Relaxed structures: SiCoGe

In SiCoGe, every Co atom was replaced by Ni, Pd or Pt. Each began in the structure of SiCoGe, and the atoms and the lattice relaxed within its symmetry.

SiNiGe (Pnma), relaxed in r2SCAN (VASP):
{"group": "Pnma", "cell": {"a": 7.01, "b": 3.874, "c": 6.32}, "sites": [["Ge", "4c", 0.2199, 0.25, 0.0625], ["Ni", "4c", 0.0817, 0.25, 0.4139], ["Si", "4c", 0.0103, 0.75, 0.2318]]}

SiNiGe (Pnma), relaxed in PBEsol (VASP):
{"group": "Pnma", "cell": {"a": 6.99, "b": 3.851, "c": 6.317}, "sites": [["Ge", "4c", 0.2241, 0.25, 0.0659], ["Ni", "4c", 0.084, 0.25, 0.4142], ["Si", "4c", 0.0044, 0.75, 0.231]]}

SiPdGe (Pnma), relaxed in PBEsol (VASP):
{"group": "Pnma", "cell": {"a": 7.611, "b": 4.022, "c": 6.456}, "sites": [["Ge", "4c", 0.1919, 0.25, 0.0385], ["Pd", "4c", 0.1118, 0.25, 0.4298], ["Si", "4c", 0.0393, 0.75, 0.228]]}

SiPtGe (Pnma), relaxed in PBEsol (VASP):
{"group": "Pnma", "cell": {"a": 8.521, "b": 3.778, "c": 6.428}, "sites": [["Ge", "4c", 0.2027, 0.25, 0.0335], ["Pt", "4c", 0.1131, 0.25, 0.4145], ["Si", "4c", 0.0063, 0.25, 0.7618]]}

SiPtGe (Pnma), held on the lattice of SiCoGe, relaxed in r2SCAN (VASP):
{"group": "Pnma", "cell": {"a": 7.042, "b": 3.774, "c": 6.321}, "sites": [["Ge", "4c", 0.1854, 0.25, 0.0411], ["Pt", "4c", 0.1213, 0.25, 0.4301], ["Si", "4c", 0.0347, 0.75, 0.2269]]}

SiPtGe (Pnma), held on the lattice of SiCoGe, relaxed in PBEsol (VASP):
{"group": "Pnma", "cell": {"a": 6.992, "b": 3.76, "c": 6.313}, "sites": [["Ge", "4c", 0.1929, 0.25, 0.0465], ["Pt", "4c", 0.1188, 0.25, 0.4265], ["Si", "4c", 0.0252, 0.75, 0.224]]}
